Relaxed structures: Ge9Si7

One point defect at a time was put into Ge9Si7: Si vacancy (site 1 of 7); Ge vacancy (site 3 of 9); Ge vacancy (site 4 of 9). The perfect cell has 48 atoms. Its lattice was held, and the atoms relaxed.

Ge9Si7 (Cm), relaxed in r2SCAN:
{"group": "Cm", "cell": {"a": 13.044, "b": 3.935, "c": 13.621, "beta": 100.04}, "sites": [["Ge", "2a", 0.0603, 0.5, 0.5954], ["Ge", "2a", 0.0604, 0.5, 0.0938], ["Ge", "2a", 0.0629, 0, 0.3408], ["Ge", "2a", 0.0641, 0, 0.8446], ["Ge", "2a", 0.2506, 0.5, 0.6224], ["Ge", "2a", 0.2519, 0.5, 0.1286], ["Ge", "2a", 0.314, 0.5, 0.9681], ["Ge", "2a", 0.3147, 0, 0.7204], ["Ge", "2a", 0.4961, 0.5, 0.4983], ["Si", "2a", 0.0008, 0, 0.9999], ["Si", "2a", 0.0012, 0.5, 0.7519], ["Si", "2a", 0.2507, 0, 0.3743], ["Si", "2a", 0.251, 0, 0.8754], ["Si", "2a", 0.3093, 0.5, 0.4648], ["Si", "2a", 0.3142, 0, 0.2221], ["Si", "2a", 0.4977, 0, 0.2493]]}

Ge9Si7 (Cm), relaxed in PBEsol:
{"group": "Cm", "cell": {"a": 13.032, "b": 3.933, "c": 13.607, "beta": 100.05}, "sites": [["Ge", "2a", 0.0602, 0.5, 0.5954], ["Ge", "2a", 0.0604, 0.5, 0.0938], ["Ge", "2a", 0.0629, 0, 0.3407], ["Ge", "2a", 0.0642, 0, 0.8447], ["Ge", "2a", 0.2506, 0.5, 0.6223], ["Ge", "2a", 0.252, 0.5, 0.1288], ["Ge", "2a", 0.3141, 0.5, 0.9682], ["Ge", "2a", 0.3148, 0, 0.7204], ["Ge", "2a", 0.4959, 0.5, 0.4981], ["Si", "2a", 0.0009, 0, 0.9999], ["Si", "2a", 0.0013, 0.5, 0.7521], ["Si", "2a", 0.2507, 0, 0.3742], ["Si", "2a", 0.2511, 0, 0.8755], ["Si", "2a", 0.3091, 0.5, 0.4645], ["Si", "2a", 0.3143, 0, 0.2222], ["Si", "2a", 0.4976, 0, 0.2493]]}

A neutral Si vacancy (site 1 of 7) in Ge9Si7 (Cm), 48-atom cell, relaxed in r2SCAN:
47
Lattice="-6.5218 -5.9029 0.0008 -6.5218 5.9029 0.0008 2.3731 0 -13.4131" pbc="T T T"
Ge -1.8 -1.956 -12.992
Ge -8.523 0 -13.04
Ge -1.8 1.956 -12.992
Si -7.777 -1.944 -11.781
Si -1.147 0 -11.77
Si -7.777 1.944 -11.781
Ge 1.249 0 -11.461
Ge -5.378 -1.945 -11.351
Ge -5.378 1.945 -11.351
Si -4.768 -3.947 -10.141
Si -4.76 0 -10.094
Si -4.768 3.947 -10.141
Ge -8.933 -1.978 -9.68
Ge -2.38 0 -9.68
Ge -8.933 1.978 -9.68
Ge -1.796 -1.966 -8.358
Ge -8.329 0 -8.365
Ge -1.796 1.966 -8.358
Ge -5.898 -3.949 -8.007
Ge -5.9 0 -7.979
Ge -5.898 3.949 -8.007
Ge -5.289 -1.98 -6.683
Ge -11.809 0 -6.678
Ge -5.289 1.98 -6.683
Si -2.929 -1.964 -6.233
Si -9.447 0 -6.234
Si -2.929 1.964 -6.233
Si -8.897 -1.97 -5.015
Si -2.375 0 -5.01
Si -8.897 1.97 -5.015
Ge -6.531 -1.983 -4.546
Ge 0.002 0 -4.541
Ge -6.531 1.983 -4.546
Si -5.896 -3.945 -3.274
Si -5.893 0 -3.338
Si -5.896 3.945 -3.274
Si -10.077 -1.978 -2.967
Si -3.555 0 -2.957
Si -10.077 1.978 -2.967
Ge -2.916 -1.952 -1.696
Ge -9.54 0 -1.713
Ge -2.916 1.952 -1.696
Ge -7.107 0 -1.259
Ge -7.01 -4.059 -1.116
Ge -7.01 4.059 -1.116
Si -6.539 -1.982 -0.011
Si -6.539 1.982 -0.011

A neutral Si vacancy (site 1 of 7) in Ge9Si7 (Cm), 48-atom cell, relaxed in PBEsol:
47
Lattice="-6.5158 -5.8989 0.0013 -6.5158 5.8989 0.0013 2.372 0 -13.3991" pbc="T T T"
Ge -8.63 0 -13.07
Ge -1.801 -1.951 -12.975
Ge -1.801 1.951 -12.975
Si -7.79 -1.922 -11.791
Si -1.13 0 -11.752
Si -7.79 1.922 -11.791
Ge 1.293 0 -11.565
Ge -5.388 -1.938 -11.349
Ge -5.388 1.938 -11.349
Si -4.781 -3.959 -10.162
Si -4.781 3.959 -10.162
Si -4.758 0 -10.082
Ge -8.941 -1.98 -9.685
Ge -2.378 0 -9.673
Ge -8.941 1.98 -9.685
Ge -1.797 -1.968 -8.351
Ge -8.333 0 -8.364
Ge -1.797 1.968 -8.351
Ge -5.889 -3.952 -8.011
Ge -5.902 0 -7.963
Ge -5.889 3.952 -8.011
Ge -5.282 -1.986 -6.672
Ge -11.796 0 -6.666
Ge -5.282 1.986 -6.672
Si -2.921 -1.961 -6.22
Si -9.433 0 -6.222
Si -2.921 1.961 -6.22
Si -8.884 -1.969 -5.005
Si -2.362 0 -4.997
Si -8.884 1.969 -5.005
Ge -6.522 -1.993 -4.524
Ge 0.017 0 -4.52
Ge -6.522 1.993 -4.524
Si -5.878 0 -3.334
Si -5.882 -3.946 -3.236
Si -5.882 3.946 -3.236
Si -10.054 -1.982 -2.954
Si -10.054 1.982 -2.954
Si -3.542 0 -2.946
Ge -2.887 -1.944 -1.681
Ge -9.534 0 -1.701
Ge -2.887 1.944 -1.681
Ge -7.1 0 -1.257
Ge -6.967 -4.148 -1.044
Ge -6.967 4.148 -1.044
Si -6.537 -1.994 -0.019
Si -6.537 1.994 -0.019

A neutral Ge vacancy (site 3 of 9) in Ge9Si7 (Cm), 48-atom cell, relaxed in r2SCAN:
47
Lattice="-6.5218 -5.9029 0.0008 -6.5218 5.9029 0.0008 2.3731 0 -13.4131" pbc="T T T"
Si -4.164 -1.95 -13.383
Si -4.164 1.95 -13.383
Ge -1.801 -1.963 -12.979
Ge -8.317 0 -12.966
Ge -1.801 1.963 -12.979
Si -7.717 -1.981 -11.727
Si -1.24 0 -11.715
Si -7.717 1.981 -11.727
Ge -5.355 -1.952 -11.264
Ge 1.151 0 -11.318
Ge -5.355 1.952 -11.264
Si -4.741 -3.956 -10.064
Si -4.741 3.956 -10.064
Si -4.892 0 -9.905
Ge -8.875 -1.943 -9.629
Ge -2.478 0 -9.614
Ge -8.875 1.943 -9.629
Ge -1.791 -1.962 -8.338
Ge -8.052 0 -8.346
Ge -1.791 1.962 -8.338
Ge -5.886 -3.899 -7.968
Ge -5.886 3.899 -7.968
Ge -5.35 -1.777 -6.836
Ge -5.35 1.777 -6.836
Ge -11.762 0 -6.689
Si -2.983 -1.954 -6.253
Si -9.374 0 -6.27
Si -2.983 1.954 -6.253
Si -8.909 -1.974 -5.033
Si -2.382 0 -5.042
Si -8.909 1.974 -5.033
Ge -6.524 -1.953 -4.638
Ge -0.001 0 -4.576
Ge -6.524 1.953 -4.638
Si -5.895 -3.917 -3.366
Si -5.91 0 -3.363
Si -5.895 3.917 -3.366
Si -10.093 -1.966 -2.984
Si -3.572 0 -2.991
Si -10.093 1.966 -2.984
Ge -2.981 -1.964 -1.728
Ge -9.512 0 -1.719
Ge -2.981 1.964 -1.728
Ge -7.087 -3.921 -1.254
Ge -7.093 0 -1.257
Ge -7.087 3.921 -1.254
Si -0.017 0 -0.001

A neutral Ge vacancy (site 3 of 9) in Ge9Si7 (Cm), 48-atom cell, relaxed in PBEsol:
47
Lattice="-6.5158 -5.8989 0.0013 -6.5158 5.8989 0.0013 2.372 0 -13.3991" pbc="T T T"
Si -4.16 -1.943 -13.35
Si -4.16 1.943 -13.35
Ge -1.792 -1.968 -12.959
Ge -1.792 1.968 -12.959
Ge -8.295 0 -12.942
Si -7.689 -1.978 -11.693
Si -1.228 0 -11.703
Si -7.689 1.978 -11.693
Ge 1.162 0 -11.316
Ge -5.326 -1.928 -11.209
Ge -5.326 1.928 -11.209
Si -4.719 -3.96 -10.044
Si -4.719 3.96 -10.044
Si -4.902 0 -9.758
Ge -8.842 -1.919 -9.589
Ge -2.47 0 -9.612
Ge -8.842 1.919 -9.589
Ge -1.779 -1.957 -8.325
Ge -7.939 0 -8.268
Ge -1.779 1.957 -8.325
Ge -5.865 -3.879 -7.945
Ge -5.865 3.879 -7.945
Ge -5.388 -1.648 -6.931
Ge -5.388 1.648 -6.931
Ge -11.759 0 -6.676
Si -3.017 -1.94 -6.265
Si -9.376 0 -6.26
Si -3.017 1.94 -6.265
Si -8.924 -1.984 -5.041
Si -2.399 0 -5.045
Si -8.924 1.984 -5.041
Ge -6.526 -1.947 -4.683
Ge -6.526 1.947 -4.683
Ge -0.017 0 -4.567
Si -5.896 -3.899 -3.381
Si -5.926 0 -3.382
Si -5.896 3.899 -3.381
Si -10.091 -1.967 -2.985
Si -3.589 0 -2.998
Si -10.091 1.967 -2.985
Ge -2.985 -1.96 -1.73
Ge -9.507 0 -1.72
Ge -2.985 1.96 -1.73
Ge -7.081 -3.907 -1.256
Ge -7.086 0 -1.257
Ge -7.081 3.907 -1.256
Si -0.004 0 -0.014

A neutral Ge vacancy (site 4 of 9) in Ge9Si7 (Cm), 48-atom cell, relaxed in r2SCAN:
47
Lattice="-6.5218 -5.9029 0.0008 -6.5218 5.9029 0.0008 2.3731 0 -13.4131" pbc="T T T"
Si -4.16 -1.964 -13.404
Si 2.351 0 -13.396
Si -4.16 1.964 -13.404
Ge -1.804 -1.974 -12.974
Ge -8.319 0 -12.976
Ge -1.804 1.974 -12.974
Si -7.73 -1.959 -11.704
Si -1.225 0 -11.725
Si -7.73 1.959 -11.704
Ge -5.357 -1.963 -11.317
Ge 1.154 0 -11.305
Ge -5.357 1.963 -11.317
Si -4.707 -3.944 -10.074
Si -4.707 3.944 -10.074
Si -4.873 0 -10.015
Ge -8.864 -1.822 -9.575
Ge -2.468 0 -9.644
Ge -8.864 1.822 -9.575
Ge -1.79 -2.008 -8.36
Ge -1.79 2.008 -8.36
Ge -5.882 -3.939 -7.991
Ge -5.882 3.939 -7.991
Ge -6.229 0 -7.946
Ge -5.329 -1.937 -6.711
Ge -11.695 0 -6.733
Ge -5.329 1.937 -6.711
Si -2.942 -1.953 -6.255
Si -9.29 0 -6.333
Si -2.942 1.953 -6.255
Si -8.89 -1.965 -5.058
Si -8.89 1.965 -5.058
Si -2.357 0 -5.046
Ge -6.524 -1.987 -4.574
Ge 0.041 0 -4.602
Ge -6.524 1.987 -4.574
Si -5.897 0 -3.361
Si -5.889 -3.943 -3.344
Si -5.889 3.943 -3.344
Si -10.082 -1.954 -2.995
Si -3.555 0 -2.992
Si -10.082 1.954 -2.995
Ge -2.977 -1.974 -1.734
Ge -9.494 0 -1.724
Ge -2.977 1.974 -1.734
Ge -7.087 -3.94 -1.253
Ge -7.076 0 -1.263
Ge -7.087 3.94 -1.253

A neutral Ge vacancy (site 4 of 9) in Ge9Si7 (Cm), 48-atom cell, relaxed in PBEsol:
47
Lattice="-6.5158 -5.8989 0.0013 -6.5158 5.8989 0.0013 2.372 0 -13.3991" pbc="T T T"
Si -4.145 -1.966 -13.389
Si -10.657 0 -13.373
Si -4.145 1.966 -13.389
Ge -1.791 -1.988 -12.941
Ge -8.279 0 -12.935
Ge -1.791 1.988 -12.941
Si -1.205 0 -11.714
Si -7.707 -1.956 -11.637
Si -7.707 1.956 -11.637
Ge -5.32 -1.981 -11.292
Ge 1.178 0 -11.284
Ge -5.32 1.981 -11.292
Si -4.647 -3.96 -10.039
Si -4.849 0 -10.015
Si -4.647 3.96 -10.039
Ge -2.455 0 -9.639
Ge -8.784 -1.696 -9.453
Ge -8.784 1.696 -9.453
Ge -1.798 -2.015 -8.367
Ge -1.798 2.015 -8.367
Ge -5.883 -3.942 -7.987
Ge -6.349 0 -8.04
Ge -5.883 3.942 -7.987
Ge -5.358 -1.906 -6.746
Ge -11.704 0 -6.705
Ge -5.358 1.906 -6.746
Si -9.299 0 -6.4
Si -2.962 -1.94 -6.263
Si -2.962 1.94 -6.263
Si -8.909 -1.957 -5.086
Si -8.909 1.957 -5.086
Si -2.378 0 -5.034
Ge -6.541 -1.983 -4.595
Ge 0.015 0 -4.59
Ge -6.541 1.983 -4.595
Si -5.89 -3.933 -3.352
Si -5.909 0 -3.369
Si -5.89 3.933 -3.352
Si -10.077 -1.949 -3.006
Si -3.571 0 -2.979
Si -10.077 1.949 -3.006
Ge -2.976 -1.98 -1.729
Ge -9.486 0 -1.721
Ge -2.976 1.98 -1.729
Ge -7.073 -3.94 -1.253
Ge -7.066 0 -1.26
Ge -7.073 3.94 -1.253
